Relaxed structures: YScInN3

One point defect at a time was put into YScInN3: N vacancy (site 4 of 6); Sc vacancy (site 2 of 2). The perfect cell has 36 atoms. Its lattice was held, and the atoms relaxed.

A neutral N vacancy (site 4 of 6) in YScInN3 (P3m1), 36-atom cell, relaxed in PBEsol:
{"group": "P31m", "cell": {"a": 5.755, "c": 15.871}, "sites": [["In", "1a", 0, 0, 0.3407], ["In", "2b", "1/3", "2/3", 0.3374], ["In", "3c", 0, 0.6673, 0.9988], ["N", "1a", 0, 0, 0.0852], ["N", "2b", "1/3", "2/3", 0.0853], ["N", "2b", "1/3", "2/3", 0.5791], ["N", "3c", 0, 0.3301, 0.4259], ["N", "3c", 0, 0.3326, 0.9171], ["N", "3c", 0, 0.6643, 0.7391], ["N", "3c", 0, 0.6667, 0.2567], ["Sc", "3c", 0, 0.3534, 0.6631], ["Sc", "3c", 0, 0.6444, 0.4979], ["Y", "1a", 0, 0, 0.8267], ["Y", "2b", "1/3", "2/3", 0.8307], ["Y", "3c", 0, 0.3329, 0.1685]]}

A neutral Sc vacancy (site 2 of 2) in YScInN3 (P3m1), 36-atom cell, spin-polarized, relaxed in PBEsol:
{"group": "P31m", "cell": {"a": 5.755, "c": 15.871}, "sites": [["In", "3c", 0, 0.3364, 0.9984], ["In", "3c", 0, 0.6646, 0.3415], ["N", "1a", 0, 0, 0.4271], ["N", "1a", 0, 0, 0.9154], ["N", "2b", "1/3", "2/3", 0.4232], ["N", "2b", "1/3", "2/3", 0.916], ["N", "3c", 0, 0.3322, 0.2561], ["N", "3c", 0, 0.3626, 0.7434], ["N", "3c", 0, 0.6376, 0.5753], ["N", "3c", 0, 0.667, 0.0843], ["Sc", "2b", "1/3", "2/3", 0.6599], ["Sc", "3c", 0, 0.3234, 0.5062], ["Y", "1a", 0, 0, 0.1697], ["Y", "2b", "1/3", "2/3", 0.17], ["Y", "3c", 0, 0.6735, 0.825]]}
